Relaxed structures: TeMoO6

In TeMoO6 at 5 GPa, every O atom was replaced by S or Se. Each began in the structure of TeMoO6, and the atoms and the lattice relaxed at 5 GPa within its symmetry.

TeMoO6 (P4/mmm), at 5 GPa, relaxed in PBEsol (VASP):
{"group": "P4/mmm", "cell": {"a": 3.758, "c": 7.508}, "sites": [["Mo", "1b", 0, 0, 0.5], ["O", "2e", 0, 0.5, 0.5], ["O", "2f", 0, 0.5, 0], ["O", "2g", 0, 0, 0.2509], ["Te", "1a", 0, 0, 0]]}

TeMoS6 (P4/mmm), at 5 GPa, relaxed in PBEsol (VASP):
{"group": "P4/mmm", "cell": {"a": 4.719, "c": 9.504}, "sites": [["Mo", "1b", 0, 0, 0.5], ["S", "2e", 0, 0.5, 0.5], ["S", "2f", 0, 0.5, 0], ["S", "2g", 0, 0, 0.2632], ["Te", "1a", 0, 0, 0]]}

TeMoSe6 (P4/mmm), at 5 GPa, relaxed in PBEsol (VASP):
{"group": "P4/mmm", "cell": {"a": 4.973, "c": 10.017}, "sites": [["Mo", "1b", 0, 0, 0.5], ["Se", "2e", 0, 0.5, 0.5], ["Se", "2f", 0, 0.5, 0], ["Se", "2g", 0, 0, 0.2638], ["Te", "1a", 0, 0, 0]]}
